Crystal record: CoCu (P4/mmm)

CoCu was modelled from Cu (Fm-3m) by making a 1 + 1 superlattice of Cu and Co (001) planes.

How was it computed?
VASP relaxed the cell in PBE, with PBE PAW potentials (Co, Cu), a 500 eV cutoff, Gaussian smearing of 0.1 eV. A copy was also relaxed with the machine-learned potential PET-OMat-S.

Computing times, on virtual CPUs of a shared server
Method | k-points | One run
PBE (VASP) | 15×15×11 | not given
r2SCAN (GPAW) | 15×15×11 | 4.8 min on 6 CPUs
PET-OMat-S | n/a | under 1 s on 1 CPU
One run is the wall time to compute the 2-atom cell from scratch, at fixed geometry with those k-points, plus any analysis of its bands, orbitals and charges, which differs between methods.

The plasma energy is the unscreened one, from the bands' slopes on the Fermi surface, which was sampled on a fine grid of its own, and not on the k-mesh. It is not the plasmon's energy, which is shifted by transitions between bands. Among metals that have been measured, Drude fits to optical data mostly come within 10% of such values for simple and noble metals. They are up to about 40% lower for transition metals and their compounds, and lower still for strongly correlated ones. The mean over directions is a root mean square. Bulk CoCu (1 + 1 superlattice) was computed with parallel spins. At its relaxed geometry under PBE, the lower of two antiparallel starts ends about 30 meV per magnetic atom higher, and no other order was tried.

Where are the atoms?
The crystal is tetragonal (P4/mmm). Its primitive cell in JSON:
{"lattice_angstrom": [[2.4635, 0.0, 0.0], [0.0, 2.4635, 0.0], [0.0, 0.0, 3.7891]], "species": ["Co", "Cu"], "fractional": [[0.0, 0.0, 0.0], [0.5, 0.5, 0.5]]}

What does the calculation predict?
Property | PBE | PET-OMat-S
Formation energy (eV/atom) | 0.172 | 0.175
Spin moment per atom (μB) | 0.86 | n/a
Volume per atom (Å³) | 11.50 | 11.41
Drude plasma energy (mean over directions), in eV | 6.36 | n/a

It has no band gap in PBE, and the states at the Fermi level are mainly Co d.

What is known of its stability?
At 0 K, PET-OMat-S finds no imaginary vibration in a supercell of 64 atoms. In PBE it is unstable against its elements.